Relaxed structures: W

Biaxial strain was applied to pure W in the (001) plane. Positive strain is tensile. The atoms and the rest of the lattice relaxed, so that the only stress is the imposed one.

W (Im-3m), +1% biaxial strain in the (001) plane, relaxed in PBEsol (VASP):
{"group": "I4/mmm", "cell": {"a": 3.188, "c": 3.13}, "sites": [["W", "2a", 0, 0, 0]]}

W (Im-3m), +2% biaxial strain in the (001) plane, relaxed in PBEsol (VASP):
{"group": "I4/mmm", "cell": {"a": 3.22, "c": 3.107}, "sites": [["W", "2a", 0, 0, 0]]}

W (Im-3m), +2% biaxial strain in the (001) plane, other dimensions held, relaxed in PBEsol (VASP):
{"group": "I4/mmm", "cell": {"a": 3.22, "c": 3.156}, "sites": [["W", "2a", 0, 0, 0]]}
